Crystal record: Nb3MoN4 (P-6m2)

This crystal was built from Nb3VN4 (P-6m2; itself made from NbN by substitution) by replacing V by Mo.

The geometry is from PBE (Quantum ESPRESSO, 40 Ry cutoff) under symmetry constraints. Values from the machine-learned potential PET-OMat-S follow a separate relaxation.

Computing times, on virtual CPUs of a shared server
Method | k-points | One run
PBE (Quantum ESPRESSO) | 14×14×3 | 79 s on 4 CPUs
r2SCAN (VASP) | 14×14×3 | not given
PET-OMat-S | n/a | under 1 s on 1 CPU
One run is the wall time to compute the 8-atom cell from scratch, at fixed geometry with those k-points, plus any analysis of its bands, orbitals and charges, which differs between methods.

The density of states is a broadened average over interpolated bands, and can be 20% or more from the value at the Fermi level itself.

data_Nb3MoN4
_symmetry_space_group_name_H-M 'P-6m2'
_symmetry_Int_Tables_number 187
_cell_length_a 2.947
_cell_length_b 2.947
_cell_length_c 11.429
_cell_angle_alpha 90
_cell_angle_beta 90
_cell_angle_gamma 120
loop_
_atom_site_label
_atom_site_fract_x
_atom_site_fract_y
_atom_site_fract_z
N1 0.3333 0.6667 0.3789
N2 0.3333 0.6667 0.1264
Mo1 0.6667 0.3333 0.5
Nb1 0.6667 0.3333 0.2524
Nb2 0.6667 0.3333 0

Property | PBE | PET-OMat-S
Formation energy (eV/atom) | −0.947 | −0.950
Volume per atom (Å³) | 10.74 | 10.87
Bulk modulus (GPa) | n/a | 322
Density of states at E_F (states/eV per atom) | 0.28 | n/a

It has no band gap in PBE, and the states at the Fermi level are mainly Nb d and Mo d.

At 0 K, PET-OMat-S finds no imaginary vibration in a supercell of 32 atoms.